Crystal record: CrTaTe4 (Cmmm)

This crystal was modelled from CrTaSe4 (Cmmm; itself made from VO2 by substitution) by replacing Se by Te.

We optimised the atoms and lattice with plane-wave PBEsol in VASP, keeping the symmetry. We then ran the hybrid HSE06 (VASP) on the result. For comparison we relaxed it with the machine-learned potential SevenNet-l3i5.

Computing times, on virtual CPUs of a shared server
Method | k-points | One run
PBEsol (VASP) | 6×6×10 | 2.7 min on 8 CPUs
HSE06 (VASP) | 3×3×6 | 36 min on 12 CPUs
SevenNet-l3i5 | n/a | under 1 s on 1 CPU
One run is the wall time to compute the 6-atom cell from scratch, at fixed geometry with those k-points, plus any analysis of its bands, orbitals and charges, which differs between methods.

A machine-learned potential finds that this structure, once disturbed, distorts and gains at least 63 meV per atom. The density of states is a broadened average over interpolated bands, and can be 20% or more from the value at the Fermi level itself. The spins were started parallel, and another order may lie lower.

{"space_group": "Cmmm (No. 65)", "abc_angstrom": [9.101, 9.273, 3.794], "angles": [90, 90, 90], "sites": [["Cr", "2c", 0, 0.5, 0.5], ["Te", "4g", 0.3023, 0, 0], ["Te", "4j", 0, 0.2117, 0.5], ["Ta", "2a", 0, 0, 0]]}

Method | Formation energy (eV/atom) | Spin moment per atom (μB) | Volume per atom (Å³) | Density of states at E_F (states/eV per atom)
PBEsol | −0.076 | 0.45 | 26.69 | 0.59
HSE06 | n/a | 0.51 | n/a | n/a
SevenNet-l3i5 | −0.140 | n/a | 28.76 | n/a

It has no band gap in PBEsol, and the states at the Fermi level are mainly Cr d, Te p and Ta d.

At 0 K, SevenNet-l3i5 finds it unstable, with imaginary vibration at the zone centre (down to 35i cm⁻¹).